SnC6Si (I-4)

SnC6Si was built from SnGe6Si (I-4; itself made from Ge by substitution) by replacing Ge by C.

The geometry is from HSE06 (VASP, 520 eV cutoff) under symmetry constraints. Single-point runs followed with TASK (VASP). Values from r2SCAN (VASP) and the machine-learned potential PET-OMat-S follow a separate relaxation.

Computing times, on virtual CPUs of a shared Intel Xeon server
Method | k-points | One run
HSE06 (VASP) | 3×3×3 | 5.3 min on 1 CPU
r2SCAN (VASP) | 7×7×7 | 2.2 min on 1 CPU
TASK (VASP) | 7×7×7 | 11 min on 1 CPU
HSE12 (VASP) | 4×4×4 | 7.8 min on 8 CPUs
PET-OMat-S | n/a | under 1 s on 1 CPU
One run is the wall time to compute the 8-atom cell from scratch, at fixed geometry with those k-points, plus any analysis of its bands, orbitals and charges, which differs between methods. Semilocal runs correct the energies, forces and stresses of HSE06 (VASP) and HSE12 (VASP) for a coarse k-mesh, and a single run's time leaves them out.

The formation energy's elemental references include diamond-cubic C. Optical values are for the mean permittivity over polarisations, from direct transitions, broadened by 0.1 eV or more, and lack excitons, local fields and phonons. They have a k-mesh of their own (12×12×12), which can leave them a few per cent off. For HSE06 they come from its own bands, often on a coarser mesh. The onset of absorption is not the band gap. In tests on known crystals, it was typically 23% too low in PBEsol and 8% too low in r2SCAN, but 9% too high with the hybrid HSE06. In tests on transparent crystals, the index at 589 nm was typically 11% too high in PBEsol and 6% too high in r2SCAN, and 3 or 4% off with the hybrid HSE06. TASK is a meta-GGA for band gaps, whose exchange depends strongly on the kinetic energy density, with LDA correlation. The HSE06 k-mesh is coarse, which can put its gap about 0.1 eV off.

Property | Method and value
Band gap (eV) | HSE06 gives 2.32, r2SCAN gives 1.75, TASK gives 1.85
Formation energy (eV/atom) | HSE06 gives 0.778, r2SCAN gives 0.744, PET-OMat-S gives 0.738
Volume per atom (Å³) | HSE06 gives 8.75, r2SCAN gives 8.89, PET-OMat-S gives 8.95
Onset of strong absorption (10 per μm), in eV | HSE06 gives 4.50, r2SCAN gives 3.91, TASK gives 4.18
Reflectance at 589 nm (%) | HSE06 gives 21.7, r2SCAN gives 25.0, TASK gives 23.8
Refractive index at 589 nm | HSE06 gives 2.74, r2SCAN gives 3.00, TASK gives 2.90

In HSE06 the gap is direct; the valence edge is mainly C p.

At 0 K, PET-OMat-S finds no imaginary vibration in a supercell of 64 atoms. In HSE06 it is unstable against its elements.

{"space_group": "I-4 (No. 82)", "abc_angstrom": [4.223, 4.223, 7.847], "angles": [90, 90, 90], "sites": [["Si", "2b", 0, 0, 0.5], ["C", "2a", 0, 0, 0], ["C", "8g", 0.1733, 0.2715, 0.1177], ["C", "2c", 0, 0.5, 0.25], ["Sn", "2d", 0.5, 0, 0.25]]}

Si has 4 C at 1.92 Å; Sn has 4 C at 2.07 Å.